Relaxed structures: LiThNSe

In LiThNSe, every Se atom was replaced by S or Te. Each began in the structure of LiThNSe, and the atoms and the lattice relaxed within its symmetry.

LiThNSe (R-3m), relaxed in optB88-vdW (VASP):
{"group": "R-3m", "cell": {"a": 4.079, "c": 31.965}, "sites": [["Li", "6c", 0, 0, 0.1943], ["N", "6c", 0, 0, 0.3048], ["Se", "6c", 0, 0, 0.1125], ["Th", "6c", 0, 0, 0.379]]}

LiThNSe (R-3m), relaxed in optPBE-vdW (VASP):
{"group": "R-3m", "cell": {"a": 4.093, "c": 32.101}, "sites": [["Li", "6c", 0, 0, 0.1944], ["N", "6c", 0, 0, 0.3049], ["Se", "6c", 0, 0, 0.1124], ["Th", "6c", 0, 0, 0.3788]]}

LiThNSe (R-3m), relaxed in r2SCAN+D4 (our DFT code):
{"group": "R-3m", "cell": {"a": 4.065, "c": 31.789}, "sites": [["Li", "6c", 0, 0, 0.1943], ["N", "6c", 0, 0, 0.3049], ["Se", "6c", 0, 0, 0.1126], ["Th", "6c", 0, 0, 0.379]]}

LiThNS (R-3m), relaxed in PBEsol (our DFT code):
{"group": "R-3m", "cell": {"a": 3.992, "c": 30.228}, "sites": [["Li", "6c", 0, 0, 0.1948], ["N", "6c", 0, 0, 0.3035], ["S", "6c", 0, 0, 0.1133], ["Th", "6c", 0, 0, 0.3815]]}

LiThNS (R-3m), relaxed in optB88-vdW (VASP):
{"group": "R-3m", "cell": {"a": 4.025, "c": 30.653}, "sites": [["Li", "6c", 0, 0, 0.1945], ["N", "6c", 0, 0, 0.3034], ["S", "6c", 0, 0, 0.1138], ["Th", "6c", 0, 0, 0.3814]]}

LiThNS (R-3m), relaxed in optPBE-vdW (VASP):
{"group": "R-3m", "cell": {"a": 4.037, "c": 30.787}, "sites": [["Li", "6c", 0, 0, 0.1946], ["N", "6c", 0, 0, 0.3035], ["S", "6c", 0, 0, 0.1138], ["Th", "6c", 0, 0, 0.3813]]}

LiThNTe (R-3m), relaxed in PBEsol (our DFT code):
{"group": "R-3m", "cell": {"a": 4.13, "c": 33.86}, "sites": [["Li", "6c", 0, 0, 0.192], ["N", "6c", 0, 0, 0.307], ["Te", "6c", 0, 0, 0.1094], ["Th", "6c", 0, 0, 0.3752]]}

LiThNTe (R-3m), relaxed in optB88-vdW (VASP):
{"group": "R-3m", "cell": {"a": 4.178, "c": 34.243}, "sites": [["Li", "6c", 0, 0, 0.1922], ["N", "6c", 0, 0, 0.307], ["Te", "6c", 0, 0, 0.1099], ["Th", "6c", 0, 0, 0.3751]]}

LiThNTe (R-3m), relaxed in optPBE-vdW (VASP):
{"group": "R-3m", "cell": {"a": 4.195, "c": 34.368}, "sites": [["Li", "6c", 0, 0, 0.1923], ["N", "6c", 0, 0, 0.3071], ["Te", "6c", 0, 0, 0.1098], ["Th", "6c", 0, 0, 0.375]]}

LiThNTe (R-3m), relaxed in r2SCAN+D4 (our DFT code):
{"group": "R-3m", "cell": {"a": 4.168, "c": 34.065}, "sites": [["Li", "6c", 0, 0, 0.1923], ["N", "6c", 0, 0, 0.3072], ["Te", "6c", 0, 0, 0.1099], ["Th", "6c", 0, 0, 0.3751]]}

LiThNS (R-3m), held on the lattice of LiThNSe, relaxed in r2SCAN (our DFT code):
{"group": "R-3m", "cell": {"a": 4.076, "c": 31.92}, "sites": [["Li", "6c", 0, 0, 0.196], ["N", "6c", 0, 0, 0.3048], ["S", "6c", 0, 0, 0.1115], ["Th", "6c", 0, 0, 0.3794]]}

LiThNS (R-3m), held on the lattice of LiThNSe, relaxed in PBEsol (our DFT code):
{"group": "R-3m", "cell": {"a": 4.041, "c": 31.53}, "sites": [["Li", "6c", 0, 0, 0.1963], ["N", "6c", 0, 0, 0.3047], ["S", "6c", 0, 0, 0.111], ["Th", "6c", 0, 0, 0.3797]]}

LiThNS (R-3m), held on the lattice of LiThNSe, relaxed in optB88-vdW (VASP):
{"group": "R-3m", "cell": {"a": 4.079, "c": 31.965}, "sites": [["Li", "6c", 0, 0, 0.1959], ["N", "6c", 0, 0, 0.3046], ["S", "6c", 0, 0, 0.1117], ["Th", "6c", 0, 0, 0.3797]]}

LiThNS (R-3m), held on the lattice of LiThNSe, relaxed in optPBE-vdW (VASP):
{"group": "R-3m", "cell": {"a": 4.093, "c": 32.101}, "sites": [["Li", "6c", 0, 0, 0.1961], ["N", "6c", 0, 0, 0.3046], ["S", "6c", 0, 0, 0.1117], ["Th", "6c", 0, 0, 0.3795]]}
